Relaxed structures: Lu2TiO5

In Lu2TiO5, every Ti atom was replaced by Si, Zr or Hf. Each began in the structure of Lu2TiO5, and the atoms and the lattice relaxed within its symmetry.

Lu2TiO5 (C2/c), relaxed in r2SCAN+rVV10:
{"group": "C2/c", "cell": {"a": 11.415, "b": 5.175, "c": 7.353, "beta": 113.8}, "sites": [["Lu", "8f", 0.1402, 0.487, 0.2576], ["O", "4e", 0, 0.168, 0.25], ["O", "8f", 0.0747, 0.3185, 0.9592], ["O", "8f", 0.1703, 0.1529, 0.6396], ["Ti", "4a", 0, 0, 0]]}

Lu2SiO5 (C2/c), relaxed in HSE06:
{"group": "C2/c", "cell": {"a": 11.08, "b": 4.98, "c": 6.91, "beta": 110.75}, "sites": [["Lu", "8f", 0.1526, 0.4528, 0.3036], ["O", "4e", 0, 0.1286, 0.25], ["O", "8f", 0.0888, 0.2792, 0.9886], ["O", "8f", 0.1551, 0.1937, 0.6123], ["Si", "4a", 0, 0, 0]]}

Lu2SiO5 (C2/c), relaxed in PBEsol:
{"group": "C2/c", "cell": {"a": 11.054, "b": 4.97, "c": 6.885, "beta": 110.74}, "sites": [["Lu", "8f", 0.1528, 0.4521, 0.3031], ["O", "4e", 0, 0.1304, 0.25], ["O", "8f", 0.089, 0.2812, 0.9876], ["O", "8f", 0.1556, 0.194, 0.6128], ["Si", "4a", 0, 0, 0]]}

Lu2SiO5 (C2/c), relaxed in r2SCAN:
{"group": "C2/c", "cell": {"a": 11.062, "b": 4.978, "c": 6.901, "beta": 110.78}, "sites": [["Lu", "8f", 0.1527, 0.4528, 0.3033], ["O", "4e", 0, 0.1292, 0.25], ["O", "8f", 0.0888, 0.2799, 0.9879], ["O", "8f", 0.1553, 0.1934, 0.6129], ["Si", "4a", 0, 0, 0]]}

Lu2SiO5 (C2/c), relaxed in r2SCAN+rVV10:
{"group": "C2/c", "cell": {"a": 11.024, "b": 4.969, "c": 6.883, "beta": 110.83}, "sites": [["Lu", "8f", 0.1529, 0.4526, 0.3038], ["O", "4e", 0, 0.129, 0.25], ["O", "8f", 0.0894, 0.2796, 0.9882], ["O", "8f", 0.1551, 0.1941, 0.6129], ["Si", "4a", 0, 0, 0]]}

Lu2ZrO5 (C2/c), relaxed in PBEsol:
{"group": "C2/c", "cell": {"a": 11.39, "b": 5.447, "c": 7.552, "beta": 112.52}, "sites": [["Lu", "8f", 0.1371, 0.4982, 0.2403], ["O", "4e", 0, 0.1884, 0.25], ["O", "8f", 0.0751, 0.3318, 0.9519], ["O", "8f", 0.1781, 0.1523, 0.6492], ["Zr", "4a", 0, 0, 0]]}

Lu2ZrO5 (C2/c), relaxed in r2SCAN:
{"group": "C2/c", "cell": {"a": 11.422, "b": 5.473, "c": 7.585, "beta": 112.53}, "sites": [["Lu", "8f", 0.1373, 0.4983, 0.2408], ["O", "4e", 0, 0.1882, 0.25], ["O", "8f", 0.0755, 0.3313, 0.9525], ["O", "8f", 0.1781, 0.1527, 0.6491], ["Zr", "4a", 0, 0, 0]]}

Lu2ZrO5 (C2/c), relaxed in r2SCAN+rVV10:
{"group": "C2/c", "cell": {"a": 11.399, "b": 5.459, "c": 7.556, "beta": 112.56}, "sites": [["Lu", "8f", 0.1376, 0.4975, 0.2418], ["O", "4e", 0, 0.1882, 0.25], ["O", "8f", 0.0759, 0.3312, 0.9528], ["O", "8f", 0.1782, 0.1541, 0.6483], ["Zr", "4a", 0, 0, 0]]}

Lu2HfO5 (C2/c), relaxed in PBEsol:
{"group": "C2/c", "cell": {"a": 11.405, "b": 5.418, "c": 7.529, "beta": 112.62}, "sites": [["Hf", "4a", 0, 0, 0], ["Lu", "8f", 0.1376, 0.4974, 0.2422], ["O", "4e", 0, 0.1847, 0.25], ["O", "8f", 0.0751, 0.3307, 0.9527], ["O", "8f", 0.1774, 0.1521, 0.6482]]}

Lu2HfO5 (C2/c), relaxed in r2SCAN+rVV10:
{"group": "C2/c", "cell": {"a": 11.415, "b": 5.423, "c": 7.527, "beta": 112.7}, "sites": [["Hf", "4a", 0, 0, 0], ["Lu", "8f", 0.1382, 0.4964, 0.2442], ["O", "4e", 0, 0.184, 0.25], ["O", "8f", 0.076, 0.3299, 0.9538], ["O", "8f", 0.1772, 0.1539, 0.6472]]}

Lu2HfO5 (C2/c), held on the lattice of Lu2TiO5, relaxed in HSE06:
{"group": "C2/c", "cell": {"a": 11.438, "b": 5.198, "c": 7.402, "beta": 113.82}, "sites": [["Hf", "4a", 0, 0, 0], ["Lu", "8f", 0.1421, 0.4869, 0.2596], ["O", "4e", 0, 0.1812, 0.25], ["O", "8f", 0.0802, 0.3304, 0.9605], ["O", "8f", 0.1758, 0.1653, 0.6424]]}

Lu2HfO5 (C2/c), held on the lattice of Lu2TiO5, relaxed in PBEsol:
{"group": "C2/c", "cell": {"a": 11.403, "b": 5.168, "c": 7.364, "beta": 113.72}, "sites": [["Hf", "4a", 0, 0, 0], ["Lu", "8f", 0.1422, 0.4857, 0.2593], ["O", "4e", 0, 0.1821, 0.25], ["O", "8f", 0.0801, 0.3318, 0.9598], ["O", "8f", 0.1761, 0.1666, 0.6417]]}

Lu2HfO5 (C2/c), held on the lattice of Lu2TiO5, relaxed in r2SCAN:
{"group": "C2/c", "cell": {"a": 11.427, "b": 5.193, "c": 7.388, "beta": 113.73}, "sites": [["Hf", "4a", 0, 0, 0], ["Lu", "8f", 0.1425, 0.4856, 0.2604], ["O", "4e", 0, 0.1813, 0.25], ["O", "8f", 0.0809, 0.3303, 0.9608], ["O", "8f", 0.1759, 0.1674, 0.6415]]}

Lu2HfO5 (C2/c), held on the lattice of Lu2TiO5, relaxed in r2SCAN+rVV10:
{"group": "C2/c", "cell": {"a": 11.416, "b": 5.175, "c": 7.354, "beta": 113.81}, "sites": [["Hf", "4a", 0, 0, 0], ["Lu", "8f", 0.1435, 0.4836, 0.2631], ["O", "4e", 0, 0.1815, 0.25], ["O", "8f", 0.0819, 0.3295, 0.9622], ["O", "8f", 0.1755, 0.1709, 0.6398]]}
